Relaxed structures: Au2PbPSb

Biaxial strain was applied to Au2PbPSb in the (001) plane. Positive strain is tensile. Indices refer to the conventional cell of the ordered crystal (Amm2). The atoms and the rest of the lattice relaxed, so that the only stress is the imposed one.

Au2PbPSb (Amm2), +1.5% biaxial strain in the (001) plane, relaxed in PBE (VASP):
{"group": "Amm2", "cell": {"a": 12.274, "b": 3.67, "c": 12.058}, "sites": [["Au", "2a", 0, 0, 0.7627], ["Au", "2b", 0.5, 0, 0.2245], ["Au", "4c", 0.271, 0, 0.0093], ["P", "4c", 0.3115, 0, 0.1982], ["Pb", "2a", 0, 0, 0.5182], ["Pb", "2b", 0.5, 0, 0.4753], ["Sb", "4c", 0.2102, 0, 0.8021]]}

Au2PbPSb (Amm2), +3% biaxial strain in the (001) plane, relaxed in PBE (VASP):
{"group": "Amm2", "cell": {"a": 12.455, "b": 3.724, "c": 11.927}, "sites": [["Au", "2a", 0, 0, 0.7618], ["Au", "2b", 0.5, 0, 0.2263], ["Au", "4c", 0.2716, 0, 0.009], ["P", "4c", 0.3132, 0, 0.1995], ["Pb", "2a", 0, 0, 0.5137], ["Pb", "2b", 0.5, 0, 0.4806], ["Sb", "4c", 0.2094, 0, 0.8003]]}

Au2PbPSb (Amm2), +4.5% biaxial strain in the (001) plane, relaxed in PBE (VASP):
{"group": "Amm2", "cell": {"a": 12.637, "b": 3.779, "c": 11.775}, "sites": [["Au", "2a", 0, 0, 0.7606], ["Au", "2b", 0.5, 0, 0.2281], ["Au", "4c", 0.2719, 0, 0.0088], ["P", "4c", 0.315, 0, 0.2011], ["Pb", "2a", 0, 0, 0.5079], ["Pb", "2b", 0.5, 0, 0.4875], ["Sb", "4c", 0.2086, 0, 0.7981]]}

Au2PbPSb (Amm2), +4.5% biaxial strain in the (001) plane, other dimensions held, relaxed in PBE (VASP):
{"group": "Amm2", "cell": {"a": 12.637, "b": 3.779, "c": 12.181}, "sites": [["Au", "2a", 0, 0, 0.7666], ["Au", "2b", 0.5, 0, 0.2229], ["Au", "4c", 0.2759, 0, 0.0081], ["P", "4c", 0.3135, 0, 0.1979], ["Pb", "2a", 0, 0, 0.5224], ["Pb", "2b", 0.5, 0, 0.4743], ["Sb", "4c", 0.2117, 0, 0.8009]]}
